Relaxed structures: CaAu2Ge2

In CaAu2Ge2, every Ge atom was replaced by Si or Sn. Each began in the structure of CaAu2Ge2, and the atoms and the lattice relaxed within its symmetry.

CaAu2Ge2 (I4/mmm), relaxed in PBEsol+D3(BJ) (VASP):
{"group": "I4/mmm", "cell": {"a": 4.356, "c": 10.208}, "sites": [["Au", "4d", 0, 0.5, 0.25], ["Ca", "2a", 0, 0, 0], ["Ge", "4e", 0, 0, 0.3825]]}

CaAu2Ge2 (I4/mmm), relaxed in r2SCAN+rVV10 (VASP):
{"group": "I4/mmm", "cell": {"a": 4.424, "c": 10.319}, "sites": [["Au", "4d", 0, 0.5, 0.25], ["Ca", "2a", 0, 0, 0], ["Ge", "4e", 0, 0, 0.3824]]}

CaAu2Ge2 (I4/mmm), relaxed in OFR2 (VASP):
{"group": "I4/mmm", "cell": {"a": 4.424, "c": 10.277}, "sites": [["Au", "4d", 0, 0.5, 0.25], ["Ca", "2a", 0, 0, 0], ["Ge", "4e", 0, 0, 0.3819]]}

CaAu2Ge2 (I4/mmm), relaxed in HISS (our DFT code):
{"group": "I4/mmm", "cell": {"a": 4.435, "c": 10.324}, "sites": [["Au", "4d", 0, 0.5, 0.25], ["Ca", "2a", 0, 0, 0], ["Ge", "4e", 0, 0, 0.3835]]}

CaAu2Si2 (I4/mmm), relaxed in r2SCAN+rVV10 (VASP):
{"group": "I4/mmm", "cell": {"a": 4.318, "c": 10.028}, "sites": [["Au", "4d", 0, 0.5, 0.25], ["Ca", "2a", 0, 0, 0], ["Si", "4e", 0, 0, 0.3851]]}

CaAu2Si2 (I4/mmm), relaxed in OFR2 (VASP):
{"group": "I4/mmm", "cell": {"a": 4.31, "c": 10.003}, "sites": [["Au", "4d", 0, 0.5, 0.25], ["Ca", "2a", 0, 0, 0], ["Si", "4e", 0, 0, 0.3846]]}

CaAu2Si2 (I4/mmm), relaxed in HISS (our DFT code):
{"group": "I4/mmm", "cell": {"a": 4.319, "c": 10.058}, "sites": [["Au", "4d", 0, 0.5, 0.25], ["Ca", "2a", 0, 0, 0], ["Si", "4e", 0, 0, 0.3863]]}

CaAu2Sn2 (I4/mmm), unstable to distortion according to a learned potential, relaxed in PBEsol (our DFT code):
{"group": "I4/mmm", "cell": {"a": 4.66, "c": 11.116}, "sites": [["Au", "4d", 0, 0.5, 0.25], ["Ca", "2a", 0, 0, 0], ["Sn", "4e", 0, 0, 0.3753]]}

CaAu2Sn2 (I4/mmm), unstable to distortion according to a learned potential, relaxed in PBEsol+D3(BJ) (VASP):
{"group": "I4/mmm", "cell": {"a": 4.57, "c": 11.066}, "sites": [["Au", "4d", 0, 0.5, 0.25], ["Ca", "2a", 0, 0, 0], ["Sn", "4e", 0, 0, 0.3772]]}

CaAu2Sn2 (I4/mmm), unstable to distortion according to a learned potential, relaxed in r2SCAN+rVV10 (VASP):
{"group": "I4/mmm", "cell": {"a": 4.662, "c": 11.189}, "sites": [["Au", "4d", 0, 0.5, 0.25], ["Ca", "2a", 0, 0, 0], ["Sn", "4e", 0, 0, 0.3761]]}

CaAu2Sn2 (I4/mmm), unstable to distortion according to a learned potential, relaxed in OFR2 (VASP):
{"group": "I4/mmm", "cell": {"a": 4.652, "c": 11.132}, "sites": [["Au", "4d", 0, 0.5, 0.25], ["Ca", "2a", 0, 0, 0], ["Sn", "4e", 0, 0, 0.3758]]}

CaAu2Sn2 (I4/mmm), unstable to distortion according to a learned potential, relaxed in HSE06 (our DFT code):
{"group": "I4/mmm", "cell": {"a": 4.706, "c": 11.145}, "sites": [["Au", "4d", 0, 0.5, 0.25], ["Ca", "2a", 0, 0, 0], ["Sn", "4e", 0, 0, 0.3757]]}

CaAu2Sn2 (I4/mmm), unstable to distortion according to a learned potential, relaxed in HISS (our DFT code):
{"group": "I4/mmm", "cell": {"a": 4.685, "c": 11.145}, "sites": [["Au", "4d", 0, 0.5, 0.25], ["Ca", "2a", 0, 0, 0], ["Sn", "4e", 0, 0, 0.3764]]}

CaAu2Si2 (I4/mmm), held on the lattice of CaAu2Ge2, relaxed in r2SCAN (our DFT code):
{"group": "I4/mmm", "cell": {"a": 4.447, "c": 10.343}, "sites": [["Au", "4d", 0, 0.5, 0.25], ["Ca", "2a", 0, 0, 0], ["Si", "4e", 0, 0, 0.3842]]}

CaAu2Si2 (I4/mmm), held on the lattice of CaAu2Ge2, relaxed in PBEsol (our DFT code):
{"group": "I4/mmm", "cell": {"a": 4.425, "c": 10.262}, "sites": [["Au", "4d", 0, 0.5, 0.25], ["Ca", "2a", 0, 0, 0], ["Si", "4e", 0, 0, 0.3829]]}

CaAu2Si2 (I4/mmm), held on the lattice of CaAu2Ge2, relaxed in r2SCAN+rVV10 (VASP):
{"group": "I4/mmm", "cell": {"a": 4.424, "c": 10.319}, "sites": [["Au", "4d", 0, 0.5, 0.25], ["Ca", "2a", 0, 0, 0], ["Si", "4e", 0, 0, 0.3844]]}

CaAu2Si2 (I4/mmm), held on the lattice of CaAu2Ge2, relaxed in OFR2 (VASP):
{"group": "I4/mmm", "cell": {"a": 4.424, "c": 10.276}, "sites": [["Au", "4d", 0, 0.5, 0.25], ["Ca", "2a", 0, 0, 0], ["Si", "4e", 0, 0, 0.3837]]}

CaAu2Si2 (I4/mmm), held on the lattice of CaAu2Ge2, relaxed in HSE06 (our DFT code):
{"group": "I4/mmm", "cell": {"a": 4.45, "c": 10.368}, "sites": [["Au", "4d", 0, 0.5, 0.25], ["Ca", "2a", 0, 0, 0], ["Si", "4e", 0, 0, 0.3854]]}

CaAu2Si2 (I4/mmm), held on the lattice of CaAu2Ge2, relaxed in HISS (our DFT code):
{"group": "I4/mmm", "cell": {"a": 4.435, "c": 10.322}, "sites": [["Au", "4d", 0, 0.5, 0.25], ["Ca", "2a", 0, 0, 0], ["Si", "4e", 0, 0, 0.3857]]}
